Relaxed structures: RbTlIn2Cl4

Biaxial strain was applied to RbTlIn2Cl4 in the (010) plane. Positive strain is tensile. Indices refer to the conventional cell of the ordered crystal (P2/m). On the hexagonal axes of the simpler crystal in which Rb and Tl aren't told apart, (010) is of the type {11-20}. The atoms and the rest of the lattice relaxed, so that the only stress is the imposed one.

RbTlIn2Cl4 (P2/m), relaxed in r2SCAN (our DFT code):
{"group": "P2/m", "cell": {"a": 7.899, "b": 4.574, "c": 7.912, "beta": 109.53}, "sites": [["Cl", "2m", 0.2528, 0, 0.7499], ["Cl", "2n", 0.2545, 0.5, 0.2528], ["In", "1e", 0.5, 0.5, 0], ["In", "1g", 0.5, 0, 0.5], ["Rb", "1a", 0, 0, 0], ["Tl", "1f", 0, 0.5, 0.5]]}

RbTlIn2Cl4 (P2/m), relaxed in OFR2 (VASP):
{"group": "P2/m", "cell": {"a": 7.758, "b": 4.504, "c": 7.779, "beta": 109.62}, "sites": [["Cl", "2m", 0.2528, 0, 0.7503], ["Cl", "2n", 0.2545, 0.5, 0.2531], ["In", "1e", 0.5, 0.5, 0], ["In", "1g", 0.5, 0, 0.5], ["Rb", "1a", 0, 0, 0], ["Tl", "1f", 0, 0.5, 0.5]]}

RbTlIn2Cl4 (P2/m), relaxed in LDA (CP2K):
{"group": "P2/m", "cell": {"a": 7.642, "b": 4.426, "c": 7.645, "beta": 109.54}, "sites": [["Cl", "2m", 0.2495, 0, 0.746], ["Cl", "2n", 0.2531, 0.5, 0.2557], ["In", "1f", 0, 0.5, 0.5], ["In", "1g", 0.5, 0, 0.5], ["Rb", "1a", 0, 0, 0], ["Tl", "1e", 0.5, 0.5, 0]]}

RbTlIn2Cl4 (P2/m), +1.2% biaxial strain in the (010) plane, relaxed in r2SCAN (our DFT code):
{"group": "P2/m", "cell": {"a": 7.998, "b": 4.511, "c": 8.003, "beta": 109.51}, "sites": [["Cl", "2m", 0.2524, 0, 0.7506], ["Cl", "2n", 0.2545, 0.5, 0.2536], ["In", "1e", 0.5, 0.5, 0], ["In", "1g", 0.5, 0, 0.5], ["Rb", "1a", 0, 0, 0], ["Tl", "1f", 0, 0.5, 0.5]]}

RbTlIn2Cl4 (P2/m), +1.2% biaxial strain in the (010) plane, relaxed in PBEsol (our DFT code):
{"group": "P2/m", "cell": {"a": 7.876, "b": 4.441, "c": 7.879, "beta": 109.49}, "sites": [["Cl", "2m", 0.2496, 0, 0.7466], ["Cl", "2n", 0.2542, 0.5, 0.2558], ["In", "1f", 0, 0.5, 0.5], ["In", "1g", 0.5, 0, 0.5], ["Rb", "1a", 0, 0, 0], ["Tl", "1e", 0.5, 0.5, 0]]}

RbTlIn2Cl4 (P2/m), +1.2% biaxial strain in the (010) plane, relaxed in OFR2 (VASP):
{"group": "P2/m", "cell": {"a": 7.851, "b": 4.442, "c": 7.872, "beta": 109.61}, "sites": [["Cl", "2m", 0.2525, 0, 0.751], ["Cl", "2n", 0.2547, 0.5, 0.254], ["In", "1e", 0.5, 0.5, 0], ["In", "1g", 0.5, 0, 0.5], ["Rb", "1a", 0, 0, 0], ["Tl", "1f", 0, 0.5, 0.5]]}

RbTlIn2Cl4 (P2/m), +1.2% biaxial strain in the (010) plane, relaxed in LDA (CP2K):
{"group": "P2/m", "cell": {"a": 7.734, "b": 4.367, "c": 7.734, "beta": 109.53}, "sites": [["Cl", "2m", 0.249, 0, 0.7464], ["Cl", "2n", 0.2537, 0.5, 0.2557], ["In", "1f", 0, 0.5, 0.5], ["In", "1g", 0.5, 0, 0.5], ["Rb", "1a", 0, 0, 0], ["Tl", "1e", 0.5, 0.5, 0]]}

RbTlIn2Cl4 (P2/m), +2.4% biaxial strain in the (010) plane, relaxed in r2SCAN (our DFT code):
{"group": "P2/m", "cell": {"a": 8.093, "b": 4.45, "c": 8.098, "beta": 109.51}, "sites": [["Cl", "2m", 0.2519, 0, 0.7515], ["Cl", "2n", 0.2544, 0.5, 0.2544], ["In", "1e", 0.5, 0.5, 0], ["In", "1g", 0.5, 0, 0.5], ["Rb", "1a", 0, 0, 0], ["Tl", "1f", 0, 0.5, 0.5]]}

RbTlIn2Cl4 (P2/m), +2.4% biaxial strain in the (010) plane, relaxed in PBEsol (our DFT code):
{"group": "P2/m", "cell": {"a": 7.97, "b": 4.383, "c": 7.972, "beta": 109.49}, "sites": [["Cl", "2m", 0.249, 0, 0.747], ["Cl", "2n", 0.2548, 0.5, 0.2558], ["In", "1f", 0, 0.5, 0.5], ["In", "1g", 0.5, 0, 0.5], ["Rb", "1a", 0, 0, 0], ["Tl", "1e", 0.5, 0.5, 0]]}

RbTlIn2Cl4 (P2/m), +2.4% biaxial strain in the (010) plane, relaxed in OFR2 (VASP):
{"group": "P2/m", "cell": {"a": 7.944, "b": 4.375, "c": 7.965, "beta": 109.61}, "sites": [["Cl", "2m", 0.252, 0, 0.7517], ["Cl", "2n", 0.2545, 0.5, 0.2545], ["In", "1e", 0.5, 0.5, 0], ["In", "1g", 0.5, 0, 0.5], ["Rb", "1a", 0, 0, 0], ["Tl", "1f", 0, 0.5, 0.5]]}

RbTlIn2Cl4 (P2/m), +2.4% biaxial strain in the (010) plane, relaxed in LDA (CP2K):
{"group": "P2/m", "cell": {"a": 7.825, "b": 4.308, "c": 7.826, "beta": 109.53}, "sites": [["Cl", "2m", 0.2483, 0, 0.7468], ["Cl", "2n", 0.2544, 0.5, 0.2556], ["In", "1f", 0, 0.5, 0.5], ["In", "1g", 0.5, 0, 0.5], ["Rb", "1a", 0, 0, 0], ["Tl", "1e", 0.5, 0.5, 0]]}

RbTlIn2Cl4 (P2/m), +3.6% biaxial strain in the (010) plane, relaxed in r2SCAN (our DFT code):
{"group": "P2/m", "cell": {"a": 8.188, "b": 4.391, "c": 8.193, "beta": 109.51}, "sites": [["Cl", "2m", 0.2514, 0, 0.7525], ["Cl", "2n", 0.2542, 0.5, 0.2554], ["In", "1e", 0.5, 0.5, 0], ["In", "1g", 0.5, 0, 0.5], ["Rb", "1a", 0, 0, 0], ["Tl", "1f", 0, 0.5, 0.5]]}

RbTlIn2Cl4 (P2/m), +3.6% biaxial strain in the (010) plane, relaxed in PBEsol (our DFT code):
{"group": "P2/m", "cell": {"a": 8.063, "b": 4.326, "c": 8.066, "beta": 109.49}, "sites": [["Cl", "2m", 0.2484, 0, 0.7474], ["Cl", "2n", 0.2554, 0.5, 0.2557], ["In", "1f", 0, 0.5, 0.5], ["In", "1g", 0.5, 0, 0.5], ["Rb", "1a", 0, 0, 0], ["Tl", "1e", 0.5, 0.5, 0]]}

RbTlIn2Cl4 (P2/m), +3.6% biaxial strain in the (010) plane, relaxed in OFR2 (VASP):
{"group": "P2/m", "cell": {"a": 8.038, "b": 4.314, "c": 8.059, "beta": 109.61}, "sites": [["Cl", "2m", 0.2515, 0, 0.7524], ["Cl", "2n", 0.2544, 0.5, 0.2552], ["In", "1e", 0.5, 0.5, 0], ["In", "1g", 0.5, 0, 0.5], ["Rb", "1a", 0, 0, 0], ["Tl", "1f", 0, 0.5, 0.5]]}

RbTlIn2Cl4 (P2/m), +3.6% biaxial strain in the (010) plane, relaxed in LDA (CP2K):
{"group": "P2/m", "cell": {"a": 7.917, "b": 4.251, "c": 7.917, "beta": 109.53}, "sites": [["Cl", "2m", 0.2476, 0, 0.7473], ["Cl", "2n", 0.2551, 0.5, 0.2554], ["In", "1f", 0, 0.5, 0.5], ["In", "1g", 0.5, 0, 0.5], ["Rb", "1a", 0, 0, 0], ["Tl", "1e", 0.5, 0.5, 0]]}

RbTlIn2Cl4 (P2/m), +3.6% biaxial strain in the (010) plane, other dimensions held, relaxed in r2SCAN (our DFT code):
{"group": "P2/m", "cell": {"a": 8.188, "b": 4.573, "c": 8.193, "beta": 109.51}, "sites": [["Cl", "2m", 0.252, 0, 0.7508], ["Cl", "2n", 0.2547, 0.5, 0.2546], ["In", "1e", 0.5, 0.5, 0], ["In", "1g", 0.5, 0, 0.5], ["Rb", "1a", 0, 0, 0], ["Tl", "1f", 0, 0.5, 0.5]]}

RbTlIn2Cl4 (P2/m), +3.6% biaxial strain in the (010) plane, other dimensions held, relaxed in PBEsol (our DFT code):
{"group": "P2/m", "cell": {"a": 8.063, "b": 4.501, "c": 8.066, "beta": 109.49}, "sites": [["Cl", "2m", 0.2497, 0, 0.7468], ["Cl", "2n", 0.2553, 0.5, 0.2564], ["In", "1f", 0, 0.5, 0.5], ["In", "1g", 0.5, 0, 0.5], ["Rb", "1a", 0, 0, 0], ["Tl", "1e", 0.5, 0.5, 0]]}

RbTlIn2Cl4 (P2/m), +3.6% biaxial strain in the (010) plane, other dimensions held, relaxed in OFR2 (VASP):
{"group": "P2/m", "cell": {"a": 8.038, "b": 4.504, "c": 8.059, "beta": 109.61}, "sites": [["Cl", "2m", 0.2519, 0, 0.7509], ["Cl", "2n", 0.2548, 0.5, 0.2547], ["In", "1e", 0.5, 0.5, 0], ["In", "1g", 0.5, 0, 0.5], ["Rb", "1a", 0, 0, 0], ["Tl", "1f", 0, 0.5, 0.5]]}

RbTlIn2Cl4 (P2/m), +3.6% biaxial strain in the (010) plane, other dimensions held, relaxed in LDA (CP2K):
{"group": "P2/m", "cell": {"a": 7.917, "b": 4.426, "c": 7.917, "beta": 109.53}, "sites": [["Cl", "2m", 0.2492, 0, 0.7468], ["Cl", "2n", 0.2548, 0.5, 0.2559], ["In", "1f", 0, 0.5, 0.5], ["In", "1g", 0.5, 0, 0.5], ["Rb", "1a", 0, 0, 0], ["Tl", "1e", 0.5, 0.5, 0]]}
